Relaxed structures: Mg3AgIn12

One point defect at a time was put into Mg3AgIn12: In vacancy (site 1 of 5); In vacancy (site 3 of 5); N interstitial. The perfect cell has 32 atoms. Its lattice was held, and the atoms relaxed.

Mg3AgIn12 (P4/mmm), relaxed in PBEsol:
{"group": "P4/mmm", "cell": {"a": 4.551, "c": 18.162}, "sites": [["Ag", "1b", 0, 0, 0.5], ["In", "1c", 0.5, 0.5, 0], ["In", "1d", 0.5, 0.5, 0.5], ["In", "2h", 0.5, 0.5, 0.2525], ["In", "4i", 0, 0.5, 0.1263], ["In", "4i", 0, 0.5, 0.3803], ["Mg", "1a", 0, 0, 0], ["Mg", "2g", 0, 0, 0.2525]]}

Mg3AgIn12 (P4/mmm), relaxed in r2SCAN+rVV10:
{"group": "P4/mmm", "cell": {"a": 4.551, "c": 18.182}, "sites": [["Ag", "1b", 0, 0, 0.5], ["In", "1c", 0.5, 0.5, 0], ["In", "1d", 0.5, 0.5, 0.5], ["In", "2h", 0.5, 0.5, 0.2519], ["In", "4i", 0, 0.5, 0.126], ["In", "4i", 0, 0.5, 0.3793], ["Mg", "1a", 0, 0, 0], ["Mg", "2g", 0, 0, 0.2521]]}

A neutral In vacancy (site 1 of 5) in Mg3AgIn12 (P4/mmm), 32-atom cell, relaxed in r2SCAN:
{"group": "I4/mmm", "cell": {"a": 6.475, "c": 36.602}, "sites": [["Ag", "4d", 0, 0.5, 0.25], ["In", "2b", 0, 0, 0.5], ["In", "4e", 0, 0, 0.1265], ["In", "4e", 0, 0, 0.2485], ["In", "4e", 0, 0, 0.3802], ["In", "16m", 0.2406, 0.2406, 0.0602], ["In", "16m", 0.2466, 0.2466, 0.3114], ["Mg", "4c", 0, 0.5, 0], ["Mg", "8g", 0, 0.5, 0.1242]]}

A neutral In vacancy (site 1 of 5) in Mg3AgIn12 (P4/mmm), 32-atom cell, relaxed in PBEsol:
{"group": "I4/mmm", "cell": {"a": 6.436, "c": 36.324}, "sites": [["Ag", "4d", 0, 0.5, 0.25], ["In", "2b", 0, 0, 0.5], ["In", "4e", 0, 0, 0.1267], ["In", "4e", 0, 0, 0.2489], ["In", "4e", 0, 0, 0.3793], ["In", "16m", 0.2411, 0.2411, 0.0602], ["In", "16m", 0.2475, 0.2475, 0.3105], ["Mg", "4c", 0, 0.5, 0], ["Mg", "8g", 0, 0.5, 0.1244]]}

A neutral In vacancy (site 3 of 5) in Mg3AgIn12 (P4/mmm), 32-atom cell, relaxed in r2SCAN:
{"group": "I4mm", "cell": {"a": 6.475, "c": 36.602}, "sites": [["Ag", "4b", 0, 0.5, 0.2483], ["In", "2a", 0, 0, 0.2508], ["In", "2a", 0, 0, 0.3721], ["In", "2a", 0, 0, 0.5058], ["In", "2a", 0, 0, 0.6255], ["In", "2a", 0, 0, 0.7454], ["In", "2a", 0, 0, 0.8761], ["In", "2a", 0, 0, 0.9987], ["In", "8c", 0.2404, 0.2404, 0.0655], ["In", "8c", 0.2421, 0.2421, 0.187], ["In", "8c", 0.2458, 0.2458, 0.4378], ["In", "8c", 0.2461, 0.2461, 0.8097], ["Mg", "4b", 0, 0.5, 0.0013], ["Mg", "4b", 0, 0.5, 0.126], ["Mg", "4b", 0, 0.5, 0.3741]]}

A neutral In vacancy (site 3 of 5) in Mg3AgIn12 (P4/mmm), 32-atom cell, relaxed in PBEsol:
{"group": "I4mm", "cell": {"a": 6.436, "c": 36.324}, "sites": [["Ag", "4b", 0, 0.5, 0.2484], ["In", "2a", 0, 0, 0.2503], ["In", "2a", 0, 0, 0.3721], ["In", "2a", 0, 0, 0.5053], ["In", "2a", 0, 0, 0.626], ["In", "2a", 0, 0, 0.7457], ["In", "2a", 0, 0, 0.8752], ["In", "2a", 0, 0, 0.9991], ["In", "8c", 0.2411, 0.2411, 0.0659], ["In", "8c", 0.2426, 0.2426, 0.1876], ["In", "8c", 0.2466, 0.2466, 0.4376], ["In", "8c", 0.2469, 0.2469, 0.8089], ["Mg", "4b", 0, 0.5, 0.0016], ["Mg", "4b", 0, 0.5, 0.1264], ["Mg", "4b", 0, 0.5, 0.3738]]}

A neutral N interstitial in Mg3AgIn12 (P4/mmm), 32-atom cell, relaxed in r2SCAN:
33
Lattice="-4.5788 4.5788 0 -4.5788 -4.5788 0 4.5788 0 18.3008" pbc="T T T"
In -6.868 0 2.06
In -2.289 0 2.235
In -4.579 -2.289 2.282
In -4.579 2.289 2.282
In -2.289 -2.164 4.569
Mg -4.845 0 4.594
Mg 0.267 0 4.594
In -2.289 2.164 4.569
N -6.868 0 5.077
In -2.289 0 6.829
In -4.579 -2.289 7.035
In -4.579 2.289 7.035
In -6.868 0 7.292
Ag -4.527 0 9.095
Ag -0.052 0 9.095
In -2.289 -2.152 9.202
In -2.289 2.152 9.202
In 0 -2.289 11.338
In 2.289 0 11.321
In 0 2.289 11.338
In -2.289 0 11.488
In -2.289 -2.312 13.689
Mg -4.61 0 13.674
Mg 0.032 0 13.674
In -2.289 2.312 13.689
In 0 -2.289 15.943
In 0 2.289 15.943
In -2.289 0 15.951
In 2.289 0 15.978
In 2.289 -2.264 18.247
Mg -4.592 0 18.243
Mg 0.013 0 18.243
In 2.289 2.264 18.247

A neutral N interstitial in Mg3AgIn12 (P4/mmm), 32-atom cell, relaxed in PBEsol:
33
Lattice="-4.5509 4.5509 0 -4.5509 -4.5509 0 4.5509 0 18.1622" pbc="T T T"
In -6.826 0 2.109
In -2.275 0 2.224
In -4.551 -2.275 2.263
In -4.551 2.275 2.263
In -2.275 -2.145 4.547
In -2.275 2.145 4.547
Mg -4.777 0 4.586
Mg 0.226 0 4.586
N -6.826 0 4.987
In -2.275 0 6.806
In -4.551 -2.275 6.977
In -4.551 2.275 6.977
In -6.826 0 7.222
In -2.275 -2.12 9.116
Ag -4.526 0 9.054
Ag -0.025 0 9.054
In -2.275 2.12 9.116
In 0 -2.275 11.231
In 2.275 0 11.188
In 0 2.275 11.231
In -2.275 0 11.392
In -2.275 -2.307 13.57
Mg -4.581 0 13.564
Mg 0.03 0 13.564
In -2.275 2.307 13.57
In 0 -2.275 15.82
In -2.275 0 15.827
In 0 2.275 15.82
In 2.275 0 15.858
In 2.275 -2.258 18.113
Mg -4.557 0 18.113
Mg 0.006 0 18.113
In 2.275 2.258 18.113

A neutral N interstitial in Mg3AgIn12 (P4/mmm), 32-atom cell, relaxed in r2SCAN+rVV10:
33
Lattice="-4.5512 4.5512 0 -4.5512 -4.5512 0 4.5512 0 18.1824" pbc="T T T"
In -6.827 0 2.073
In -2.276 0 2.224
In -4.551 -2.276 2.267
In -4.551 2.276 2.267
In -2.276 -2.145 4.543
In -2.276 2.145 4.543
Mg -4.793 0 4.571
Mg 0.242 0 4.571
N -6.827 0 5.016
In -2.276 0 6.804
In -4.551 -2.276 6.982
In -4.551 2.276 6.982
In -6.827 0 7.235
Ag -4.505 0 9.049
Ag -0.046 0 9.049
In -2.276 -2.148 9.136
In -2.276 2.148 9.136
In 2.276 0 11.24
In 0 -2.276 11.261
In 0 2.276 11.261
In -2.276 0 11.4
In -2.276 -2.298 13.593
Mg -4.581 0 13.581
Mg 0.03 0 13.581
In -2.276 2.298 13.593
In 0 -2.276 15.84
In -2.276 0 15.848
In 0 2.276 15.84
In 2.276 0 15.876
In 2.276 -2.252 18.132
Mg -4.559 0 18.131
Mg 0.008 0 18.131
In 2.276 2.252 18.132
